Relaxed structures: FeCoSi4

In FeCoSi4, one Fe atom in 4 was replaced by Al, Zn or Ga. All runs used one cell of 24 atoms, in which the atoms and the lattice relaxed.

Al substituting for Fe in FeCoSi4 (R-3m), 1 in 4, relaxed in PBE (VASP):
{"group": "R-3m", "cell": {"a": 7.678, "c": 18.821}, "sites": [["Al", "3a", 0, 0, 0], ["Co", "3b", 0, 0, 0.5], ["Co", "9d", 0, 0.5, 0.5], ["Fe", "9e", 0, 0.5, 0], ["Si", "6c", 0, 0, 0.1332], ["Si", "6c", 0, 0, 0.3758], ["Si", "18h", 0.0042, 0.5021, 0.1251], ["Si", "18h", 0.025, 0.5125, 0.3779]]}

Zn substituting for Fe in FeCoSi4 (R-3m), 1 in 4, relaxed in PBE (VASP):
{"group": "R-3m", "cell": {"a": 7.656, "c": 18.755}, "sites": [["Co", "3b", 0, 0, 0.5], ["Co", "9d", 0, 0.5, 0.5], ["Fe", "9e", 0, 0.5, 0], ["Si", "6c", 0, 0, 0.1316], ["Si", "6c", 0, 0, 0.3755], ["Si", "18h", 0.0032, 0.5016, 0.1251], ["Si", "18h", 0.0209, 0.5105, 0.3773], ["Zn", "3a", 0, 0, 0]]}

Ga substituting for Fe in FeCoSi4 (R-3m), 1 in 4, relaxed in PBE (VASP) (doubtful):
{"group": "R-3m", "cell": {"a": 7.678, "c": 18.784}, "sites": [["Co", "3b", 0, 0, 0.5], ["Co", "9d", 0, 0.5, 0.5], ["Fe", "9e", 0, 0.5, 0], ["Ga", "3a", 0, 0, 0], ["Si", "6c", 0, 0, 0.1335], ["Si", "6c", 0, 0, 0.3757], ["Si", "18h", 0.0043, 0.5021, 0.1252], ["Si", "18h", 0.0251, 0.5126, 0.3776]]}
